Relaxed structures: La2FeAlO6

One point defect at a time was put into La2FeAlO6: Al vacancy; Fe vacancy. The perfect cell has 40 atoms. Its lattice was held, and the atoms relaxed.

A neutral Al vacancy in La2FeAlO6 (R-3), 40-atom cell, spin-polarized, relaxed in PBEsol (VASP):
{"group": "R-3", "cell": {"a": 10.727, "c": 12.997}, "sites": [["Al", "9e", 0, 0.5, 0], ["Fe", "3b", 0, 0, 0.5], ["Fe", "9d", 0, 0.5, 0.5], ["La", "6c", 0, 0, 0.2449], ["La", "18f", 0.0129, 0.5057, 0.7478], ["O", "18f", 0.0024, 0.2307, 0.7456], ["O", "18f", 0.0058, 0.2735, 0.2461], ["O", "18f", 0.0541, 0.1656, 0.4159], ["O", "18f", 0.0764, 0.9009, 0.9132]]}

A neutral Fe vacancy in La2FeAlO6 (R-3), 40-atom cell, spin-polarized, relaxed in PBEsol (VASP):
{"group": "R-3", "cell": {"a": 10.727, "c": 12.997}, "sites": [["Al", "3a", 0, 0, 0], ["Al", "9e", 0, 0.5, 0], ["Fe", "9d", 0, 0.5, 0.5], ["La", "6c", 0, 0, 0.2609], ["La", "18f", 0.0152, 0.5099, 0.2466], ["O", "18f", 0.0035, 0.2305, 0.7514], ["O", "18f", 0.0041, 0.7306, 0.7509], ["O", "18f", 0.0567, 0.8898, 0.916], ["O", "18f", 0.0739, 0.1782, 0.4119]]}
